PbVO2H (P4/mmm)

PbVO2H was modelled from SrVO2H (P4/mmm) by replacing Sr by Pb.

Method
The geometry is from HSE06 (VASP, 520 eV cutoff) under symmetry constraints. Single-point runs followed with PBEsol+U (VASP; U = 4 eV on V d). Values from r2SCAN (VASP) follow a separate relaxation.

Computing times, on virtual CPUs of a shared Intel Xeon server
Method | k-points | One run
HSE06 (VASP) | 3×3×3 | not given
r2SCAN (VASP) | 8×8×8 | not given
PBEsol+U (VASP) | 8×8×8 | not given
rSCAN (VASP) | 8×8×8 | not given
PBEsol+DMFT (w2dynamics) | 14×14×14 | 5.4 min on 8 CPUs
One run is the wall time to compute the 10-atom cell from scratch, at fixed geometry with those k-points, plus any analysis of its bands, orbitals and charges, which differs between methods. Semilocal runs correct the energies, forces and stresses of HSE06 (VASP) for a coarse k-mesh, and a single run's time leaves them out. DMFT's k-points and times are for primitive cells, which can have fewer atoms, and one run covers its bands and all the iterations of its loop.

A machine-learned potential finds that this structure, once disturbed, distorts and gains at least 16 meV per atom. Spin-orbit coupling is left out of the properties listed below, though the crystal holds Pb. The HSE06 k-mesh is coarse, which can put its gap about 0.05 eV off. Bulk PbVO2H was computed with one antiparallel order, which can lower its symmetry. At its relaxed geometry under PBEsol, the parallel order ends about 40 meV per magnetic atom higher, and no other order was tried. That test may not hold for HSE06, which finds much larger moments.

Structure
{"space_group": "P4/mmm (No. 123)", "abc_angstrom": [3.956, 3.956, 3.724], "angles": [90, 90, 90], "sites": [["H", "1c", 0.5, 0.5, 0], ["O", "2e", 0, 0.5, 0.5], ["V", "1d", 0.5, 0.5, 0.5], ["Pb", "1a", 0, 0, 0]]}

Properties
Method | Band gap (eV) | Formation energy (eV/atom) | Volume per atom (Å³)
HSE06 | 1.77 | −1.409 | 11.66
r2SCAN | 0.47 | −1.405 | 11.67
PBEsol+U | 0.83 | n/a | n/a

Local-orbital PBEsol in the program SIESTA disagrees on the band gap, giving 0.00 eV. GAM typically makes a semiconductor's gap 0.7 eV too narrow. GAM in the program VASP disagrees on the band gap, giving 0.00 eV. Dynamical mean-field theory (PBEsol+DMFT in w2dynamics; U = 5.8 eV and J = 0.64 eV on V d; a static U of 8 eV on O p) describes the paramagnet at 600 K. Such results depend on U and J, and some true Mott insulators stay metals. The paramagnet is a metal whose quasiparticles are damped, so its mass enhancement is rough. It has a mass enhancement of 4.9 and unscreened d moments of up to 1.7 μB.

Stability
At 0 K, the machine-learned potential SevenNet-l3i5 finds it unstable, with imaginary vibration at the zone centre (down to 318i cm⁻¹).